Cubic NbCu5 from first principles

This crystal was built from ZrCu5 (F-43m) by replacing Zr by Nb.

r2SCAN: meta-GGA DFT (our DFT code), gave the structure
PBEsol: plane-wave DFT (our DFT code), relaxed for itself

Computing times, on virtual CPUs of a shared AMD EPYC server
Method | k-points | One run
r2SCAN (our DFT code) | 9×9×9 | 39 s on 1 CPU
PBEsol (our DFT code) | 9×9×9 | 16 s on 1 CPU
r2SCAN+SOC (VASP) | 9×9×9 | not given
SCAN+rVV10 (VASP) | 9×9×9 | not given
HSE06 (our DFT code) | 7×7×7 | 61 s on 4 CPUs
One run is the wall time to compute the 6-atom cell from scratch, at fixed geometry with those k-points, plus any analysis of its bands, orbitals and charges, which differs between methods.

The plasma energy is the unscreened one, from the bands' slopes on the Fermi surface, which was sampled on a fine grid of its own, and not on the k-mesh. It is not the plasmon's energy, which is shifted by transitions between bands. Among metals that have been measured, Drude fits to optical data mostly come within 10% of such values for simple and noble metals. They are up to about 40% lower for transition metals and their compounds, and lower still for strongly correlated ones. The product ρλ of resistivity and mean free path follows from the Fermi surface alone, which was sampled on a fine grid of its own, and not on the k-mesh. It assumes one mean free path λ for all electrons, and gives neither ρ nor λ by itself. The smaller it is, the less resistivity a thin film's or wire's surfaces add. As a guide to real films it is rough: among metals that have been measured, fits to resistivity against thickness match it for some, and are larger for most, at times tenfold.

The crystal is cubic (F-43m). Its primitive cell in JSON:
{"lattice_angstrom": [[0.0, 3.3593, 3.3593], [3.3593, 0.0, 3.3593], [3.3593, 3.3593, 0.0]], "species": ["Cu", "Cu", "Cu", "Cu", "Cu", "Nb"], "fractional": [[0.75, 0.75, 0.75], [0.3754, 0.8739, 0.3754], [0.3754, 0.3754, 0.8739], [0.3754, 0.3754, 0.3754], [0.8739, 0.3754, 0.3754], [0.0, 0.0, 0.0]]}

Property | r2SCAN | PBEsol
Formation energy (eV/atom) | 0.101 | 0.097
Volume per atom (Å³) | 12.64 | 12.47
Drude plasma energy (mean over directions), in eV | 2.13 | 2.13
Resistivity times mean free path, ρλ (mean over directions), in 10⁻¹⁶ Ω m² | 26.6 | 25.5

It has no band gap in r2SCAN, and the states at the Fermi level are mainly Nb d and Cu d. It has none in HSE06 either.

At 0 K, r2SCAN finds no imaginary vibration in a supercell of 162 atoms. In r2SCAN it is unstable against its elements.